Tetragonal Cd4Cu from first principles

Cd4Cu was built from Au4Cu (I4/mmm) by replacing Au by Cd.

How was it computed?
Structure relaxed by r2SCAN in a DFT program. Relaxed separately: the hybrid HSE06, PBEsol and the machine-learned potential PET-OMat-S.

Computing times, on virtual CPUs of a shared AMD EPYC server
Method | k-points | One run
r2SCAN | 13×13×13 | 94 s on 1 CPU
PBEsol | 13×13×13 | 54 s on 1 CPU
r2SCAN+SOC | 13×13×13 | 84 s on 2 CPUs
HSE06 | 11×11×11 | 29 s on 16 CPUs
HSE12 | 11×11×11 | 36 s on 16 CPUs
PET-OMat-S | n/a | under 1 s on 1 CPU
One run is the wall time to compute the 5-atom cell from scratch, at fixed geometry with those k-points, plus any analysis of its bands, orbitals and charges, which differs between methods.

HSE06 tends to make a metal's bands too wide and its moments too large, so a GGA is often nearer to measurement. The density of states is a broadened average over interpolated bands, and can be 20% or more from the value at the Fermi level itself.

Where are the atoms?
The crystal is tetragonal (I4/mmm). Its primitive cell in POSCAR format:
Cd4Cu
1.0
0 -3.0861 0
-3.0861 0 0
1.543 -1.543 -10.086
Cu Cd
1 4
Direct
0 0 0
0.1946 0.8054 0.6109
0.8054 0.1946 0.3891
0.417 0.583 0.1659
0.583 0.417 0.8341

What does the calculation predict?
Formation energy (eV/atom): r2SCAN gives 0.064, HSE06 gives 0.014, PBEsol gives 0.055, PET-OMat-S gives 0.039
Volume per atom (Å³): r2SCAN gives 19.21, HSE06 gives 19.67, PBEsol gives 18.62, PET-OMat-S gives 19.99
Bulk modulus (GPa): PET-OMat-S gives 52
Density of states at E_F (states/eV per atom): r2SCAN gives 0.33, HSE06 gives 0.28, PBEsol gives 0.34
Highest phonon at Γ (cm⁻¹): r2SCAN gives 151, HSE06 gives 137, PBEsol gives 158, PET-OMat-S gives 148

It has no band gap in r2SCAN, and the states at the Fermi level are mainly Cd p and Cd s. It has none in HSE06 or HSE12 either.

What is known of its stability?
At 0 K, r2SCAN finds no imaginary vibration at the zone centre, though PBEsol finds almost no stiffness against one strain. In r2SCAN it is unstable against its elements.